Relaxed structures: Ni2CuAgIn2

In Ni2CuAgIn2, a fraction x of the In atoms was replaced by Sn. Every composition used one cell of 12 atoms with 4 of these sites, and the atoms and the lattice relaxed.

Ni4Cu2Ag2In3Sn (Imm2), relaxed in PBEsol (VASP):
{"group": "Imm2", "cell": {"a": 5.415, "b": 8.387, "c": 8.963}, "sites": [["Ag", "4d", 0, 0.2618, 0.5063], ["Cu", "2a", 0, 0, 0.711], ["Cu", "2b", 0, 0.5, 0.7304], ["In", "2a", 0, 0, 0.2893], ["In", "4d", 0, 0.2505, 0.9934], ["Ni", "8e", 0.2452, 0.2478, 0.7485], ["Sn", "2b", 0, 0.5, 0.276]]}

Ni2CuAgInSn (Amm2), relaxed in r2SCAN (VASP):
{"group": "Amm2", "cell": {"a": 4.2, "b": 5.46, "c": 9.07}, "sites": [["Ag", "2a", 0, 0, 0.5086], ["Cu", "2b", 0.5, 0, 0.7272], ["In", "2a", 0, 0, 0.9902], ["Ni", "4d", 0, 0.2498, 0.7489], ["Sn", "2b", 0.5, 0, 0.2762]]}

Ni2CuAgInSn (Amm2), relaxed in PBEsol (VASP):
{"group": "Amm2", "cell": {"a": 4.174, "b": 5.423, "c": 9.001}, "sites": [["Ag", "2a", 0, 0, 0.5081], ["Cu", "2b", 0.5, 0, 0.7214], ["In", "2a", 0, 0, 0.9919], ["Ni", "4d", 0, 0.2485, 0.749], ["Sn", "2b", 0.5, 0, 0.2807]]}

Ni4Cu2Ag2InSn3 (Imm2), relaxed in PBEsol (VASP):
{"group": "Imm2", "cell": {"a": 5.443, "b": 8.394, "c": 8.92}, "sites": [["Ag", "2a", 0, 0, 0.5075], ["Ag", "2b", 0, 0.5, 0.5073], ["Cu", "4d", 0, 0.2506, 0.7257], ["In", "2b", 0, 0.5, 0.9906], ["Ni", "4c", 0.2478, 0, 0.7507], ["Ni", "4c", 0.2485, 0, 0.2469], ["Sn", "2a", 0, 0, 0.9911], ["Sn", "4d", 0, 0.2505, 0.2785]]}

Ni2CuAgSn2 (Amm2), relaxed in r2SCAN (VASP):
{"group": "Amm2", "cell": {"a": 4.213, "b": 5.556, "c": 8.872}, "sites": [["Ag", "2a", 0, 0, 0.5066], ["Cu", "2b", 0.5, 0, 0.7407], ["Ni", "4d", 0, 0.2494, 0.2482], ["Sn", "2a", 0, 0, 0.9883], ["Sn", "2b", 0.5, 0, 0.268]]}

Ni2CuAgSn2 (Amm2), relaxed in PBEsol (VASP):
{"group": "Amm2", "cell": {"a": 4.194, "b": 5.499, "c": 8.826}, "sites": [["Ag", "2a", 0, 0, 0.5065], ["Cu", "2b", 0.5, 0, 0.7304], ["Ni", "4d", 0, 0.2497, 0.7484], ["Sn", "2a", 0, 0, 0.9901], ["Sn", "2b", 0.5, 0, 0.2761]]}
